Relaxed structures: Fe

Films of Fe were cut with (001), (110) or (111) faces. Each has the bulk's composition, and bare surfaces. The in-plane lattice was held at the bulk's, and all atoms relaxed.

The (001) surface of Fe (Im-3m), 13.8 Å film, spin-polarized, relaxed in LDA (VASP):
10
Lattice="2.7501 0 0 0 2.7501 0 0 0 25.3887" pbc="T T F"
Fe 1.375 1.375 6.578
Fe 0 0 7.88
Fe 1.375 1.375 9.28
Fe 0 0 10.632
Fe 1.375 1.375 12.016
Fe 0 0 13.372
Fe 1.375 1.375 14.757
Fe 0 0 16.108
Fe 1.375 1.375 17.509
Fe 0 0 18.811

The (110) surface of Fe (Im-3m), 13.6 Å film, spin-polarized, relaxed in LDA (VASP):
7
Lattice="2.3817 0 0 -0.7939 2.2455 0 0 0 24.6801" pbc="T T F"
Fe 0.794 1.123 6.544
Fe 0 0 8.457
Fe 0.794 1.123 10.4
Fe 0 0 12.34
Fe 0.794 1.123 14.28
Fe 0 0 16.223
Fe 0.794 1.123 18.136

The (111) surface of Fe (Im-3m), 12.7 Å film, spin-polarized, relaxed in LDA (VASP):
16
Lattice="3.8893 0 0 -1.9446 3.3682 0 0 0 24.921" pbc="T T F"
Fe 1.945 1.123 6.692
Fe 0 2.245 7.397
Fe 0 0 7.958
Fe 1.945 1.123 8.933
Fe 0 2.245 9.685
Fe 0 0 10.472
Fe 1.945 1.123 11.277
Fe 0 2.245 12.078
Fe 0 0 12.843
Fe 1.945 1.123 13.644
Fe 0 2.245 14.449
Fe 0 0 15.236
Fe 1.945 1.123 15.988
Fe 0 2.245 16.963
Fe 0 0 17.524
Fe 1.945 1.123 18.229
